Tetragonal Sr2ErPt4Al3 from first principles

Sr2ErPt4Al3 was derived from Sr2ScPt4Ga3 (P-4m2) by replacing Sc by Er, then replacing Ga by Al.

Method
We optimised the atoms and lattice with plane-wave PBEsol in VASP, keeping the symmetry. For comparison we relaxed it with the machine-learned potential PET-OMat-S.

Computing times, on virtual CPUs of a shared Intel Xeon server
Method | k-points | One run
PBEsol (VASP) | 8×8×3 | 9.9 min on 16 CPUs
PET-OMat-S | n/a | under 1 s on 1 CPU
One run is the wall time to compute the 10-atom cell from scratch, at fixed geometry with those k-points, plus any analysis of its bands, orbitals and charges, which differs between methods.

PBEsol: Without U the 4f levels lie too near the Fermi level. The density of states is a broadened average over interpolated bands, and can be 20% or more from the value at the Fermi level itself. The spins were started parallel, and another order may lie lower.

Structure
The crystal is tetragonal (P-4m2). Its primitive cell in extended XYZ format, in Å:
10
Lattice="4.4082 0 0 0 4.4082 0 0 0 10.7063" pbc="T T T"
Er 0 0 0
Al 2.204 2.204 0
Al 0 2.204 6.565
Al 2.204 0 4.141
Sr 0 2.204 2.869
Sr 2.204 0 7.837
Pt 2.204 2.204 5.353
Pt 0 0 5.353
Pt 0 2.204 9.092
Pt 2.204 0 1.615

Properties
Property | PBEsol | PET-OMat-S
Formation energy (eV/atom) | −0.926 | −0.976
Spin moment per atom (μB) | 0.26 | n/a
Volume per atom (Å³) | 20.80 | 21.63
Bulk modulus (GPa) | n/a | 83
Density of states at E_F (states/eV per atom) | 0.91 | n/a

It has no band gap in PBEsol, and the states at the Fermi level are mainly Er f.

Stability
At 0 K, PET-OMat-S finds no imaginary vibration in a supercell of 40 atoms.